Relaxed structures: MgCd6HgTe8

In MgCd6HgTe8, one Te atom in 16 (site 7 of 8) was replaced by P, Br or Bi. All runs used one cell of 32 atoms, in which the atoms and the lattice relaxed.

MgCd6HgTe8 (Pm), relaxed in r2SCAN:
{"group": "Pm", "cell": {"a": 8.019, "b": 4.634, "c": 15.347, "beta": 100.05}, "sites": [["Cd", "1a", 0.251, 0, 0.7492], ["Cd", "1a", 0.7506, 0, 0.2507], ["Cd", "1a", 0.9995, 0, 0.0003], ["Cd", "1b", 0.0004, 0.5, 0.4994], ["Cd", "1b", 0.2504, 0.5, 0.2513], ["Cd", "1b", 0.7486, 0.5, 0.7491], ["Hg", "1b", 0.4999, 0.5, 0.0001], ["Mg", "1a", 0.4987, 0, 0.4993], ["Te", "1a", 0.0631, 0, 0.1881], ["Te", "1a", 0.3115, 0, 0.9369], ["Te", "1a", 0.5618, 0, 0.6847], ["Te", "1a", 0.8092, 0, 0.4387], ["Te", "1b", 0.0626, 0.5, 0.6874], ["Te", "1b", 0.3168, 0.5, 0.4395], ["Te", "1b", 0.5629, 0.5, 0.1883], ["Te", "1b", 0.813, 0.5, 0.9368]]}

MgCd6HgTe8 (Pm), relaxed in PBEsol:
{"group": "Pm", "cell": {"a": 7.944, "b": 4.59, "c": 15.196, "beta": 100.04}, "sites": [["Cd", "1a", 0.2508, 0, 0.7493], ["Cd", "1a", 0.7507, 0, 0.2505], ["Cd", "1a", 0.9996, 0, 0.0002], ["Cd", "1b", 0.0002, 0.5, 0.4996], ["Cd", "1b", 0.2501, 0.5, 0.2507], ["Cd", "1b", 0.7491, 0.5, 0.7495], ["Hg", "1b", 0.4999, 0.5, 0.0001], ["Mg", "1a", 0.4987, 0, 0.4994], ["Te", "1a", 0.0629, 0, 0.1878], ["Te", "1a", 0.3115, 0, 0.9369], ["Te", "1a", 0.5623, 0, 0.6858], ["Te", "1a", 0.8106, 0, 0.4384], ["Te", "1b", 0.0626, 0.5, 0.6875], ["Te", "1b", 0.315, 0.5, 0.4388], ["Te", "1b", 0.563, 0.5, 0.1883], ["Te", "1b", 0.8131, 0.5, 0.9371]]}

MgCd6HgTe8 (Pm), relaxed in HSE12s:
{"group": "Pm", "cell": {"a": 8.018, "b": 4.634, "c": 15.353, "beta": 100.05}, "sites": [["Cd", "1a", 0.2509, 0, 0.7494], ["Cd", "1a", 0.7501, 0, 0.2505], ["Cd", "1a", 0.9996, 0, 0.0004], ["Cd", "1b", 0.0003, 0.5, 0.4994], ["Cd", "1b", 0.2506, 0.5, 0.2513], ["Cd", "1b", 0.7485, 0.5, 0.7491], ["Hg", "1b", 0.5, 0.5, 0.9999], ["Mg", "1a", 0.4989, 0, 0.4995], ["Te", "1a", 0.063, 0, 0.1882], ["Te", "1a", 0.3124, 0, 0.9373], ["Te", "1a", 0.5617, 0, 0.6847], ["Te", "1a", 0.8091, 0, 0.4386], ["Te", "1b", 0.0626, 0.5, 0.6875], ["Te", "1b", 0.317, 0.5, 0.4395], ["Te", "1b", 0.5627, 0.5, 0.1877], ["Te", "1b", 0.8125, 0.5, 0.937]]}

MgCd6HgTe8 (Pm), relaxed in HSE06:
{"group": "Pm", "cell": {"a": 8.02, "b": 4.636, "c": 15.358, "beta": 100.05}, "sites": [["Cd", "1a", 0.2509, 0, 0.7494], ["Cd", "1a", 0.7502, 0, 0.2506], ["Cd", "1a", 0.9996, 0, 0.0004], ["Cd", "1b", 0.0003, 0.5, 0.4995], ["Cd", "1b", 0.2506, 0.5, 0.2513], ["Cd", "1b", 0.7486, 0.5, 0.7491], ["Hg", "1b", 0.4999, 0.5, 0.9999], ["Mg", "1a", 0.4989, 0, 0.4995], ["Te", "1a", 0.063, 0, 0.1882], ["Te", "1a", 0.3122, 0, 0.9372], ["Te", "1a", 0.5617, 0, 0.6848], ["Te", "1a", 0.8092, 0, 0.4385], ["Te", "1b", 0.0626, 0.5, 0.6875], ["Te", "1b", 0.3169, 0.5, 0.4395], ["Te", "1b", 0.5627, 0.5, 0.1878], ["Te", "1b", 0.8126, 0.5, 0.937]]}

P substituting for Te (site 7 of 8) in MgCd6HgTe8 (Pm), 1 in 16, relaxed in r2SCAN:
32
Lattice="-7.9249 4.6036 0.0083 -7.9249 -4.6036 0.0083 5.2676 0 15.0479" pbc="T T T"
Cd -0.019 0 0.006
Te -3.965 -2.302 2.833
Te -7.924 0 2.807
Te -0.001 0 2.83
Te -3.965 2.302 2.833
Cd -6.617 -2.299 3.834
Cd -10.568 0 3.83
Cd -2.648 0 3.823
Cd -6.617 2.299 3.834
Te -2.673 0 6.64
Te -6.568 -2.321 6.656
Te -10.626 0 6.651
Te -6.568 2.321 6.656
Cd -9.241 -2.285 7.591
Mg -5.316 0 7.577
Cd -9.241 2.285 7.591
Mg 2.618 0 7.743
P 2.637 0 10.243
Te -1.353 -2.259 10.406
Te -5.241 0 10.363
Te -1.353 2.259 10.406
Cd -4.14 -2.553 11.148
Cd -4.14 2.553 11.148
Cd -7.928 0 11.222
Cd 0.291 0 11.153
Te -3.97 -2.314 14.024
Te -0.005 0 14.024
Te -3.97 2.314 14.024
Te -7.938 0 14.088
Cd -2.669 0 15.011
Hg 1.319 -2.287 15.05
Hg 1.319 2.287 15.05

P substituting for Te (site 7 of 8) in MgCd6HgTe8 (Pm), 1 in 16, relaxed in PBEsol:
32
Lattice="-7.8476 4.5581 0.0075 -7.8476 -4.5581 0.0075 5.2177 0 14.9069" pbc="T T T"
Cd -0.017 0 0.002
Te -3.923 -2.279 2.803
Te -7.844 0 2.778
Te 0.001 0 2.797
Te -3.923 2.279 2.803
Cd -6.55 -2.277 3.79
Cd -10.461 0 3.789
Cd -2.619 0 3.783
Cd -6.55 2.277 3.79
Te -6.514 -2.303 6.581
Te -10.516 0 6.581
Te -2.638 0 6.571
Te -6.514 2.303 6.581
Cd -9.153 -2.262 7.518
Mg -5.268 0 7.508
Cd -9.153 2.262 7.518
Mg 2.593 0 7.684
P 2.613 0 10.174
Te -1.341 -2.234 10.307
Te -5.183 0 10.284
Te -1.341 2.234 10.307
Cd -4.09 -2.522 11.054
Cd -7.852 0 11.111
Cd 0.278 0 11.052
Cd -4.09 2.522 11.054
Te -3.929 -2.289 13.894
Te -7.86 0 13.948
Te -0.007 0 13.89
Te -3.929 2.289 13.894
Hg 1.304 -2.265 14.907
Cd -2.64 0 14.873
Hg 1.304 2.265 14.907

P substituting for Te (site 7 of 8) in MgCd6HgTe8 (Pm), 1 in 16, relaxed in HSE06:
32
Lattice="-7.953 4.5913 0.0031 -7.953 -4.5913 0.0031 5.2962 0 15.0613" pbc="T T T"
Cd -0.015 0 0.009
Te -3.98 -2.296 2.825
Te -7.952 0 2.811
Te -0.001 0 2.834
Te -3.98 2.296 2.825
Cd -6.631 -2.294 3.832
Cd -10.601 0 3.821
Cd -2.652 0 3.816
Cd -6.631 2.294 3.832
Te -10.666 0 6.644
Te -2.683 0 6.635
Te -6.589 -2.318 6.657
Te -6.589 2.318 6.657
Cd -9.267 -2.279 7.578
Mg -5.328 0 7.57
Cd -9.267 2.279 7.578
Mg 2.638 0 7.764
P 2.649 0 10.267
Te -1.353 -2.256 10.404
Te -5.26 0 10.36
Te -1.353 2.256 10.404
Cd -4.134 -2.54 11.16
Cd -7.945 0 11.226
Cd 0.291 0 11.162
Cd -4.134 2.54 11.16
Te -3.984 -2.307 14.039
Te 0.002 0 14.04
Te -3.984 2.307 14.039
Te -7.957 0 14.094
Cd -2.665 0 15.027
Hg 1.335 -2.28 15.061
Hg 1.335 2.28 15.061

Br substituting for Te (site 7 of 8) in MgCd6HgTe8 (Pm), 1 in 16, relaxed in r2SCAN:
32
Lattice="-8.0374 4.6603 0 -8.0374 -4.6603 0 5.3583 0 15.1346" pbc="T T T"
Hg -4.05 -2.336 0.01
Cd 0 0 -0.002
Hg -4.05 2.336 0.01
Te 0.01 0 2.848
Te -4.005 -2.331 2.869
Te -8.026 0 2.863
Te -4.005 2.331 2.869
Cd -6.684 -2.337 3.8
Cd -10.719 0 3.798
Cd -2.675 0 3.778
Cd -6.684 2.337 3.8
Te -2.707 0 6.629
Te -6.65 -2.351 6.675
Te -10.769 0 6.661
Te -6.65 2.351 6.675
Cd -9.375 -2.33 7.493
Mg -5.365 0 7.52
Cd -9.375 2.33 7.493
Mg 2.67 0 7.627
Te -1.321 -2.366 10.345
Te -5.395 0 10.336
Br 2.677 0 10.281
Te -1.321 2.366 10.345
Cd -3.939 -2.191 11.386
Cd -8.045 0 11.408
Cd -0.181 0 11.377
Cd -3.939 2.191 11.386
Te -4.015 -2.338 14.185
Te -8.052 0 14.201
Te 0.008 0 14.167
Te -4.015 2.338 14.185
Cd -2.67 0 15.132

Br substituting for Te (site 7 of 8) in MgCd6HgTe8 (Pm), 1 in 16, relaxed in PBEsol:
32
Lattice="-7.9645 4.6119 0.0011 -7.9645 -4.6119 0.0011 5.3076 0 14.9732" pbc="T T T"
Hg -3.999 -2.309 0.003
Hg -3.999 2.309 0.003
Te -3.973 -2.307 2.83
Te -7.958 0 2.831
Te 0.006 0 2.813
Te -3.973 2.307 2.83
Cd -2.652 0 3.734
Cd -6.627 -2.313 3.753
Cd -10.624 0 3.755
Cd -6.627 2.313 3.753
Te -6.603 -2.331 6.593
Te -10.667 0 6.585
Te -2.671 0 6.551
Te -6.603 2.331 6.593
Cd -9.291 -2.304 7.42
Mg -5.317 0 7.434
Cd -9.291 2.304 7.42
Mg 2.645 0 7.567
Te -1.31 -2.341 10.24
Te -5.35 0 10.236
Br 2.651 0 10.225
Te -1.31 2.341 10.24
Cd -3.912 -2.181 11.259
Cd -7.973 0 11.287
Cd -0.163 0 11.255
Cd -3.912 2.181 11.259
Te -3.979 -2.314 14.038
Te 0.004 0 14.027
Te -3.979 2.314 14.038
Te -7.977 0 14.058
Cd -10.619 0 14.973
Cd -2.65 0 14.973

Br substituting for Te (site 7 of 8) in MgCd6HgTe8 (Pm), 1 in 16, relaxed in HSE06:
32
Lattice="-8.0563 4.6574 0.007 -8.0563 -4.6574 0.007 5.3576 0 15.1505" pbc="T T T"
Hg -4.045 -2.334 0.01
Cd -8.047 0 0.015
Cd -0.003 0 0.001
Hg -4.045 2.334 0.01
Te -4.028 -2.33 2.868
Te -8.058 0 2.882
Te -0.002 0 2.855
Te -4.028 2.33 2.868
Cd -6.708 -2.334 3.812
Cd -10.753 0 3.811
Cd -2.691 0 3.785
Cd -6.708 2.334 3.812
Te -2.723 0 6.642
Te -6.678 -2.346 6.687
Te -10.797 0 6.678
Te -6.678 2.346 6.687
Cd -9.402 -2.331 7.524
Mg -5.383 0 7.539
Cd -9.402 2.331 7.524
Mg 2.673 0 7.614
Br 2.678 0 10.266
Te -1.33 -2.358 10.372
Te -5.415 0 10.357
Te -1.33 2.358 10.372
Cd -3.956 -2.192 11.4
Cd -8.066 0 11.429
Cd -0.158 0 11.393
Cd -3.956 2.192 11.4
Te -4.046 -2.334 14.207
Te -8.081 0 14.234
Te -0.004 0 14.196
Te -4.046 2.334 14.207

Bi substituting for Te (site 7 of 8) in MgCd6HgTe8 (Pm), 1 in 16, spin-polarized, relaxed in r2SCAN:
32
Lattice="-7.99 4.6249 0.0026 -7.99 -4.6249 0.0026 5.322 0 15.2532" pbc="T T T"
Hg -4 -2.32 0.026
Cd -7.996 0 0.038
Cd 0.003 0 0.03
Hg -4 2.32 0.026
Te -3.994 -2.313 2.873
Te -7.988 0 2.859
Te 0.004 0 2.87
Te -3.994 2.313 2.873
Cd -6.665 -2.303 3.83
Cd -10.643 0 3.825
Cd -2.662 0 3.839
Cd -6.665 2.303 3.83
Te -6.648 -2.282 6.668
Te -10.652 0 6.66
Te -2.694 0 6.689
Te -6.648 2.282 6.668
Mg -13.332 0 7.458
Cd -1.333 -2.308 7.641
Mg -5.333 0 7.641
Cd -1.333 2.308 7.641
Bi 2.668 0 10.299
Te -1.34 -2.3 10.496
Te -5.314 0 10.462
Te -1.34 2.3 10.496
Cd -7.985 0 11.425
Cd -4.033 -2.35 11.489
Cd 0.052 0 11.49
Cd -4.033 2.35 11.489
Te -3.988 -2.308 14.32
Te -8 0 14.279
Te -0.015 0 14.318
Te -3.988 2.308 14.32

Bi substituting for Te (site 7 of 8) in MgCd6HgTe8 (Pm), 1 in 16, spin-polarized, relaxed in PBEsol:
32
Lattice="-7.9037 4.5844 0.0052 -7.9037 -4.5844 0.0052 5.2594 0 15.1036" pbc="T T T"
Hg -11.859 -2.283 0.033
Cd -7.91 0 0.035
Cd 0.003 0 0.03
Hg -11.859 2.283 0.033
Te -3.951 -2.294 2.846
Te -7.903 0 2.826
Te 0.003 0 2.839
Te -3.951 2.294 2.846
Cd -6.598 -2.281 3.789
Cd -10.528 0 3.793
Cd -2.635 0 3.801
Cd -6.598 2.281 3.789
Te -6.592 -2.255 6.595
Te -10.524 0 6.598
Te -2.656 0 6.622
Te -6.592 2.255 6.595
Mg -13.195 0 7.377
Cd -1.324 -2.286 7.577
Mg -5.276 0 7.584
Cd -1.324 2.286 7.577
Bi 2.643 0 10.197
Te -1.33 -2.276 10.401
Te -5.256 0 10.389
Te -1.33 2.276 10.401
Cd -7.907 0 11.316
Cd -3.997 -2.334 11.381
Cd 0.056 0 11.379
Cd -3.997 2.334 11.381
Te -7.918 0 14.143
Te -3.948 -2.289 14.181
Te -0.017 0 14.177
Te -3.948 2.289 14.181
